Relaxed structures: In3Ga5Se8

Sheets with different numbers of (100) layers were taken from layered In3Ga5Se8, stacked as in the bulk. Indices refer to the conventional cell of the ordered crystal (Cm). Each sheet stands free in vacuum, and its atoms and in-plane lattice relaxed.

A sheet of In3Ga5Se8 (Cm), 1 layer, relaxed in PBE+D3(BJ) (GPAW):
16
Lattice="3.8684 0 0 0 13.4156 0 0 0 18.2874" pbc="T T F"
Se 1.934 7.956 6.485
Se 1.934 1.211 6.55
Se 0 4.36 6.695
Se 0 11.092 6.738
In 0 6.756 7.799
In 0 0.049 7.907
Ga 1.934 3.304 7.879
Ga 1.934 10.008 7.889
Ga 1.934 3.275 10.368
Ga 1.934 10.046 10.381
Ga 0 0.022 10.495
In 0 6.755 10.542
Se 0 11.178 11.518
Se 1.934 1.113 11.637
Se 0 4.309 11.588
Se 1.934 8.004 11.828

A sheet of In3Ga5Se8 (Cm), 2 layers, relaxed in PBE+D3(BJ) (GPAW):
32
Lattice="3.8705 0 0 0 13.4268 0 0 0 26.3844" pbc="T T F"
Se 1.935 7.974 6.464
Se 1.935 1.207 6.555
Se 0 4.353 6.686
Se 0 11.103 6.738
In 0 6.761 7.764
In 0 0.046 7.911
Ga 1.935 3.304 7.877
Ga 1.935 10.017 7.886
Ga 1.935 3.278 10.367
Ga 1.935 10.056 10.379
Ga 0 0.014 10.499
In 0 6.754 10.502
Se 0 11.183 11.521
Se 1.935 1.11 11.633
Se 0 4.325 11.571
Se 1.935 7.991 11.788
Se 0 2.36 14.614
Se 0 9.058 14.689
Se 1.935 5.51 14.817
Se 1.935 12.194 14.793
In 1.935 1.153 15.912
Ga 0 4.432 15.981
In 1.935 7.872 16.013
Ga 0 11.158 15.996
Ga 0 4.472 18.476
Ga 0 11.126 18.485
Ga 1.935 7.852 18.599
In 1.935 1.162 18.652
Se 1.935 5.593 19.622
Se 0 8.95 19.733
Se 1.935 12.149 19.713
Se 0 2.428 19.921
